Relaxed structures: La2SbBi

In La2SbBi, every La atom was replaced by Y, Ce or Lu. Each began in the structure of La2SbBi, and the atoms and the lattice relaxed within its symmetry.

Lu2SbBi (R-3m), held on the lattice of La2SbBi, relaxed in PBEsol (VASP):
{"group": "R-3m", "cell": {"a": 4.597, "c": 22.522}, "sites": [["Bi", "3a", 0, 0, 0], ["Lu", "6c", 0, 0, 0.2479], ["Sb", "3b", 0, 0, 0.5]]}
